Relaxed structures: TaV3Mo4

In TaV3Mo4, one V atom in 12 (site 1 of 2) was replaced by Ti or W. All runs used one cell of 32 atoms, in which the atoms and the lattice relaxed.

TaV3Mo4 (Pmmm), relaxed in PBEsol:
{"group": "Pmmm", "cell": {"a": 3.086, "b": 4.376, "c": 8.664}, "sites": [["Mo", "1f", 0.5, 0.5, 0], ["Mo", "1h", 0.5, 0.5, 0.5], ["Mo", "2s", 0.5, 0, 0.2597], ["Ta", "1a", 0, 0, 0], ["V", "1c", 0, 0, 0.5], ["V", "2r", 0, 0.5, 0.2551]]}

TaV3Mo4 (Pmmm), relaxed in r2SCAN+SOC:
{"group": "Pmmm", "cell": {"a": 3.107, "b": 4.409, "c": 8.712}, "sites": [["Mo", "1f", 0.5, 0.5, 0], ["Mo", "1h", 0.5, 0.5, 0.5], ["Mo", "2s", 0.5, 0, 0.2599], ["Ta", "1a", 0, 0, 0], ["V", "1c", 0, 0, 0.5], ["V", "2r", 0, 0.5, 0.2549]]}

Ti substituting for V (site 1 of 2) in TaV3Mo4 (Pmmm), 1 in 12, relaxed in r2SCAN:
{"group": "Fmmm", "cell": {"a": 8.834, "b": 12.47, "c": 17.433}, "sites": [["Mo", "16k", 0.25, 0.1249, 0.25], ["Mo", "16m", 0, 0.1244, 0.1201], ["Mo", "16m", 0, 0.1268, 0.3786], ["Mo", "16o", 0.247, 0.1262, 0], ["Ta", "8c", 0, 0.25, 0.25], ["Ta", "8i", 0, 0, 0.25], ["Ti", "4b", 0, 0, 0.5], ["V", "4a", 0, 0, 0], ["V", "8h", 0, 0.2498, 0], ["V", "16j", 0.25, 0.25, 0.1226], ["V", "16n", 0.2496, 0, 0.3775]]}

Ti substituting for V (site 1 of 2) in TaV3Mo4 (Pmmm), 1 in 12, relaxed in PBEsol:
{"group": "Fmmm", "cell": {"a": 8.756, "b": 12.385, "c": 17.353}, "sites": [["Mo", "16k", 0.25, 0.1249, 0.25], ["Mo", "16m", 0, 0.1245, 0.1204], ["Mo", "16m", 0, 0.1266, 0.3786], ["Mo", "16o", 0.2473, 0.1261, 0], ["Ta", "8c", 0, 0.25, 0.25], ["Ta", "8i", 0, 0, 0.25], ["Ti", "4b", 0, 0, 0.5], ["V", "4a", 0, 0, 0], ["V", "8h", 0, 0.2497, 0], ["V", "16j", 0.25, 0.25, 0.1225], ["V", "16n", 0.2499, 0, 0.3775]]}

Ti substituting for V (site 1 of 2) in TaV3Mo4 (Pmmm), 1 in 12, relaxed in r2SCAN+SOC:
{"group": "Fmmm", "cell": {"a": 8.835, "b": 12.471, "c": 17.425}, "sites": [["Mo", "16k", 0.25, 0.1249, 0.25], ["Mo", "16m", 0, 0.1244, 0.1202], ["Mo", "16m", 0, 0.1268, 0.3786], ["Mo", "16o", 0.247, 0.1262, 0], ["Ta", "8c", 0, 0.25, 0.25], ["Ta", "8i", 0, 0, 0.25], ["Ti", "4b", 0, 0, 0.5], ["V", "4a", 0, 0, 0], ["V", "8h", 0, 0.2498, 0], ["V", "16j", 0.25, 0.25, 0.1226], ["V", "16n", 0.2496, 0, 0.3774]]}

W substituting for V (site 1 of 2) in TaV3Mo4 (Pmmm), 1 in 12, relaxed in r2SCAN:
{"group": "Fmmm", "cell": {"a": 8.816, "b": 12.446, "c": 17.526}, "sites": [["Mo", "16k", 0.25, 0.1249, 0.25], ["Mo", "16m", 0, 0.1248, 0.1203], ["Mo", "16m", 0, 0.1261, 0.3785], ["Mo", "16o", 0.2487, 0.1258, 0], ["Ta", "8c", 0, 0.25, 0.25], ["Ta", "8i", 0, 0, 0.2497], ["V", "4a", 0, 0, 0], ["V", "8h", 0, 0.2494, 0], ["V", "16j", 0.25, 0.25, 0.1229], ["V", "16n", 0.2492, 0, 0.1232], ["W", "4b", 0, 0, 0.5]]}

W substituting for V (site 1 of 2) in TaV3Mo4 (Pmmm), 1 in 12, relaxed in PBEsol:
{"group": "Fmmm", "cell": {"a": 8.757, "b": 12.366, "c": 17.414}, "sites": [["Mo", "16k", 0.25, 0.1249, 0.25], ["Mo", "16m", 0, 0.1248, 0.1204], ["Mo", "16m", 0, 0.1261, 0.3784], ["Mo", "16o", 0.2485, 0.1258, 0], ["Ta", "8c", 0, 0.25, 0.25], ["Ta", "8i", 0, 0, 0.2497], ["V", "4a", 0, 0, 0], ["V", "8h", 0, 0.2495, 0], ["V", "16j", 0.25, 0.25, 0.1229], ["V", "16n", 0.2492, 0, 0.1231], ["W", "4b", 0, 0, 0.5]]}

W substituting for V (site 1 of 2) in TaV3Mo4 (Pmmm), 1 in 12, relaxed in r2SCAN+SOC:
{"group": "Fmmm", "cell": {"a": 8.816, "b": 12.44, "c": 17.529}, "sites": [["Mo", "16k", 0.25, 0.1249, 0.25], ["Mo", "16m", 0, 0.1248, 0.1203], ["Mo", "16m", 0, 0.1261, 0.3785], ["Mo", "16o", 0.2487, 0.1257, 0], ["Ta", "8c", 0, 0.25, 0.25], ["Ta", "8i", 0, 0, 0.2497], ["V", "4a", 0, 0, 0], ["V", "8h", 0, 0.2495, 0], ["V", "16j", 0.25, 0.25, 0.123], ["V", "16n", 0.2493, 0, 0.1232], ["W", "4b", 0, 0, 0.5]]}
